Relaxed structures: YScGa

Films of YScGa with (100) faces were cut to different thicknesses. Each has the bulk's composition, and bare surfaces. Indices refer to the conventional cell of the ordered crystal (P4/nmm). The in-plane lattice was held at the bulk's, and all atoms relaxed.

The (100) surface of YScGa (P4/nmm), 6.4 Å film, relaxed in r2SCAN:
9
Lattice="4.2745 0 0 0 7.905 0 0 0 17.2469" pbc="T T F"
Sc 0 7.759 6.378
Ga 2.137 5.942 6.7
Y 2.137 2.897 6.779
Sc 2.137 0.016 8.623
Ga 0 1.961 8.623
Y 0 5.16 8.623
Y 2.137 2.897 10.468
Ga 2.137 5.942 10.546
Sc 0 7.759 10.868

The (100) surface of YScGa (P4/nmm), 6.4 Å film, relaxed in PBEsol:
9
Lattice="4.2468 0 0 0 7.7278 0 0 0 17.2469" pbc="T T F"
Sc 0 7.607 6.381
Ga 2.123 5.822 6.65
Y 2.123 2.834 6.811
Ga 0 1.881 8.623
Y 0 5.047 8.623
Sc 2.123 7.706 8.623
Y 2.123 2.834 10.436
Ga 2.123 5.822 10.597
Sc 0 7.607 10.866

The (100) surface of YScGa (P4/nmm), 8.5 Å film, relaxed in r2SCAN:
12
Lattice="4.2745 0 0 0 7.905 0 0 0 19.3704" pbc="T T F"
Sc 0 7.502 6.433
Y 2.137 2.813 6.68
Ga 2.137 5.737 6.815
Ga 0 1.869 8.408
Sc 2.137 7.795 8.605
Y 0 5.057 8.846
Y 2.137 2.848 10.525
Sc 0 0.11 10.766
Ga 2.137 6.036 10.962
Ga 0 2.168 12.556
Y 0 5.092 12.691
Sc 2.137 0.403 12.938

The (100) surface of YScGa (P4/nmm), 8.5 Å film, relaxed in PBEsol:
12
Lattice="4.2468 0 0 0 7.7278 0 0 0 19.3704" pbc="T T F"
Sc 0 7.389 6.46
Y 2.123 2.711 6.67
Ga 2.123 5.603 6.815
Ga 0 1.824 8.416
Sc 2.123 7.597 8.615
Y 0 4.939 8.854
Y 2.123 2.789 10.516
Sc 0 0.131 10.755
Ga 2.123 5.904 10.954
Ga 0 2.124 12.555
Y 0 5.017 12.7
Sc 2.123 0.339 12.91

The (100) surface of YScGa (P4/nmm), 10.6 Å film, relaxed in r2SCAN:
15
Lattice="4.2745 0 0 0 7.905 0 0 0 21.4939" pbc="T T F"
Sc 0 7.713 6.438
Y 2.137 2.905 6.683
Ga 2.137 5.891 6.802
Ga 0 1.999 8.523
Sc 2.137 0.06 8.608
Y 0 5.106 8.725
Sc 0 0.045 10.747
Y 2.137 2.808 10.747
Ga 2.137 5.944 10.747
Y 0 5.106 12.769
Sc 2.137 0.06 12.886
Ga 0 1.999 12.971
Ga 2.137 5.891 14.692
Y 2.137 2.905 14.811
Sc 0 7.713 15.056

The (100) surface of YScGa (P4/nmm), 10.6 Å film, relaxed in PBEsol:
15
Lattice="4.2468 0 0 0 7.7278 0 0 0 21.4939" pbc="T T F"
Sc 0 7.589 6.436
Y 2.123 2.831 6.698
Ga 2.123 5.785 6.728
Ga 0 1.941 8.538
Sc 2.123 0.017 8.617
Y 0 4.994 8.715
Sc 0 0.036 10.747
Y 2.123 2.745 10.747
Ga 2.123 5.791 10.747
Y 0 4.994 12.779
Sc 2.123 0.017 12.877
Ga 0 1.941 12.956
Y 2.123 2.831 14.796
Ga 2.123 5.785 14.766
Sc 0 7.589 15.058

The (100) surface of YScGa (P4/nmm), 12.7 Å film, relaxed in r2SCAN:
18
Lattice="4.2745 0 0 0 7.905 0 0 0 23.6173" pbc="T T F"
Sc 0 7.552 6.45
Y 2.137 2.792 6.684
Ga 2.137 5.764 6.752
Ga 0 1.847 8.449
Sc 2.137 7.765 8.63
Y 0 5.004 8.754
Y 2.137 2.75 10.632
Sc 0 7.84 10.759
Ga 2.137 5.858 10.865
Ga 0 2.047 12.753
Sc 2.137 0.065 12.858
Y 0 5.155 12.986
Y 2.137 2.901 14.863
Sc 0 0.14 14.987
Ga 2.137 6.058 15.168
Ga 0 2.141 16.865
Y 0 5.113 16.933
Sc 2.137 0.353 17.167

The (100) surface of YScGa (P4/nmm), 12.7 Å film, relaxed in PBEsol:
18
Lattice="4.2468 0 0 0 7.7278 0 0 0 23.6173" pbc="T T F"
Sc 0 7.375 6.48
Y 2.123 2.647 6.689
Ga 2.123 5.578 6.753
Ga 0 1.759 8.462
Sc 2.123 7.498 8.647
Y 0 4.846 8.792
Y 2.123 2.679 10.614
Sc 0 7.72 10.76
Ga 2.123 5.712 10.898
Ga 0 2.016 12.72
Sc 2.123 0.008 12.857
Y 0 5.049 13.003
Y 2.123 2.882 14.825
Sc 0 0.23 14.97
Ga 2.123 5.969 15.155
Ga 0 2.15 16.864
Y 0 5.08 16.928
Sc 2.123 0.353 17.138
